Relaxed structures: LaFeNi4

Biaxial strain was applied to LaFeNi4 in the (0001) plane. Positive strain is tensile. The atoms and the rest of the lattice relaxed, so that the only stress is the imposed one.

LaFeNi4 (P-6m2), +0.75% biaxial strain in the (0001) plane, spin-polarized, relaxed in PBEsol (GPAW):
{"group": "P-6m2", "cell": {"a": 5.006, "c": 3.898}, "sites": [["Fe", "1a", 0, 0, 0], ["La", "1e", "2/3", "1/3", 0], ["Ni", "1c", "1/3", "2/3", 0], ["Ni", "3k", 0.1671, 0.3342, 0.5]]}

LaFeNi4 (P-6m2), +1.5% biaxial strain in the (0001) plane, spin-polarized, relaxed in PBEsol (GPAW):
{"group": "P-6m2", "cell": {"a": 5.043, "c": 3.877}, "sites": [["Fe", "1a", 0, 0, 0], ["La", "1e", "2/3", "1/3", 0], ["Ni", "1c", "1/3", "2/3", 0], ["Ni", "3k", 0.1671, 0.3342, 0.5]]}

LaFeNi4 (P-6m2), +2.25% biaxial strain in the (0001) plane, spin-polarized, relaxed in PBEsol (GPAW):
{"group": "P-6m2", "cell": {"a": 5.08, "c": 3.855}, "sites": [["Fe", "1a", 0, 0, 0], ["La", "1e", "2/3", "1/3", 0], ["Ni", "1c", "1/3", "2/3", 0], ["Ni", "3k", 0.1671, 0.3342, 0.5]]}

LaFeNi4 (P-6m2), +2.25% biaxial strain in the (0001) plane, other dimensions held, spin-polarized, relaxed in PBEsol (GPAW):
{"group": "P-6m2", "cell": {"a": 5.08, "c": 3.92}, "sites": [["Fe", "1a", 0, 0, 0], ["La", "1e", "2/3", "1/3", 0], ["Ni", "1c", "1/3", "2/3", 0], ["Ni", "3k", 0.1671, 0.3342, 0.5]]}
